Relaxed structures: CuGaO2

The amount of Rh in CuGaO2 was varied, by putting it in place of one Cu atom in cells of 52, 28 and 16 atoms. In each cell the atoms and the lattice relaxed.

CuGaO2 (R-3m), relaxed in rSCAN (GPAW):
{"group": "R-3m", "cell": {"a": 2.975, "c": 17.25}, "sites": [["Cu", "3a", 0, 0, 0], ["Ga", "3b", 0, 0, 0.5], ["O", "6c", 0, 0, 0.1077]]}

Rh substituting for Cu in CuGaO2 (R-3m), 7.69% Rh, relaxed in r2SCAN (our DFT code):
{"group": "R-3", "cell": {"a": 10.677, "c": 17.244}, "sites": [["Cu", "18f", 0.0427, 0.5944, 0.6672], ["Cu", "18f", 0.051, 0.1823, 0.3352], ["Ga", "3b", 0, 0, 0.5], ["Ga", "18f", 0.025, 0.59, 0.166], ["Ga", "18f", 0.0512, 0.1797, 0.8297], ["O", "6c", 0, 0, 0.1173], ["O", "18f", 0.0283, 0.5901, 0.7754], ["O", "18f", 0.0285, 0.5907, 0.5589], ["O", "18f", 0.0508, 0.1796, 0.4418], ["O", "18f", 0.0516, 0.1828, 0.2288], ["Rh", "3a", 0, 0, 0]]}

Rh substituting for Cu in CuGaO2 (R-3m), 7.69% Rh, relaxed in PBEsol (our DFT code):
{"group": "R-3", "cell": {"a": 10.693, "c": 17.206}, "sites": [["Cu", "18f", 0.0444, 0.5951, 0.6672], ["Cu", "18f", 0.0508, 0.1821, 0.3351], ["Ga", "3b", 0, 0, 0.5], ["Ga", "18f", 0.0249, 0.5899, 0.166], ["Ga", "18f", 0.0513, 0.1798, 0.8296], ["O", "6c", 0, 0, 0.1163], ["O", "18f", 0.0285, 0.5903, 0.7751], ["O", "18f", 0.0288, 0.5907, 0.5593], ["O", "18f", 0.0508, 0.1796, 0.4415], ["O", "18f", 0.0515, 0.1824, 0.229], ["Rh", "3a", 0, 0, 0]]}

Rh substituting for Cu in CuGaO2 (R-3m), 7.69% Rh, relaxed in HSE06 (our DFT code):
{"group": "R-3", "cell": {"a": 10.73, "c": 17.22}, "sites": [["Cu", "18f", 0.0382, 0.5932, 0.6671], ["Cu", "18f", 0.0513, 0.1819, 0.335], ["Ga", "3b", 0, 0, 0.5], ["Ga", "18f", 0.0252, 0.5899, 0.1661], ["Ga", "18f", 0.0512, 0.1797, 0.8301], ["O", "6c", 0, 0, 0.1169], ["O", "18f", 0.0279, 0.5905, 0.5587], ["O", "18f", 0.028, 0.5901, 0.7755], ["O", "18f", 0.0509, 0.1796, 0.4421], ["O", "18f", 0.0516, 0.1826, 0.228], ["Rh", "3a", 0, 0, 0]]}

Rh substituting for Cu in CuGaO2 (R-3m), 14.3% Rh, spin-polarized, relaxed in r2SCAN (our DFT code):
{"group": "R-3", "cell": {"a": 7.829, "c": 17.319}, "sites": [["Cu", "18f", 0.0632, 0.7998, 0.6656], ["Ga", "3b", 0, 0, 0.5], ["Ga", "18f", 0.0475, 0.8095, 0.17], ["O", "6c", 0, 0, 0.1167], ["O", "18f", 0.0494, 0.8099, 0.5585], ["O", "18f", 0.05, 0.8054, 0.7724], ["Rh", "3a", 0, 0, 0]]}

Rh substituting for Cu in CuGaO2 (R-3m), 14.3% Rh, spin-polarized, relaxed in PBEsol (our DFT code):
{"group": "R-3", "cell": {"a": 7.839, "c": 17.277}, "sites": [["Cu", "18f", 0.065, 0.7998, 0.6657], ["Ga", "3b", 0, 0, 0.5], ["Ga", "18f", 0.0474, 0.8091, 0.17], ["O", "6c", 0, 0, 0.1154], ["O", "18f", 0.0498, 0.8059, 0.7723], ["O", "18f", 0.05, 0.8103, 0.5588], ["Rh", "3a", 0, 0, 0]]}

Rh substituting for Cu in CuGaO2 (R-3m), 25% Rh, relaxed in r2SCAN (our DFT code):
{"group": "R-3m", "cell": {"a": 5.883, "c": 17.488}, "sites": [["Cu", "9e", 0, 0.5, 0], ["Ga", "3b", 0, 0, 0.5], ["Ga", "9d", 0, 0.5, 0.5], ["O", "6c", 0, 0, 0.1147], ["O", "18h", 0.0034, 0.5017, 0.1065], ["Rh", "3a", 0, 0, 0]]}

Rh substituting for Cu in CuGaO2 (R-3m), 25% Rh, relaxed in PBEsol (our DFT code):
{"group": "R-3m", "cell": {"a": 5.885, "c": 17.454}, "sites": [["Cu", "9e", 0, 0.5, 0], ["Ga", "3b", 0, 0, 0.5], ["Ga", "9d", 0, 0.5, 0.5], ["O", "6c", 0, 0, 0.1138], ["O", "18h", 0.0029, 0.5014, 0.1063], ["Rh", "3a", 0, 0, 0]]}

Rh substituting for Cu in CuGaO2 (R-3m), 25% Rh, relaxed in rSCAN (GPAW):
{"group": "R-3m", "cell": {"a": 5.909, "c": 17.592}, "sites": [["Cu", "9e", 0, 0.5, 0], ["Ga", "3b", 0, 0, 0.5], ["Ga", "9d", 0, 0.5, 0.5], ["O", "6c", 0, 0, 0.114], ["O", "18h", 0.0028, 0.5014, 0.1065], ["Rh", "3a", 0, 0, 0]]}

Rh substituting for Cu in CuGaO2 (R-3m), 25% Rh, relaxed in HSE06 (our DFT code):
{"group": "R-3m", "cell": {"a": 5.918, "c": 17.429}, "sites": [["Cu", "9e", 0, 0.5, 0], ["Ga", "3b", 0, 0, 0.5], ["Ga", "9d", 0, 0.5, 0.5], ["O", "6c", 0, 0, 0.1148], ["O", "18h", 0.0035, 0.5017, 0.1068], ["Rh", "3a", 0, 0, 0]]}
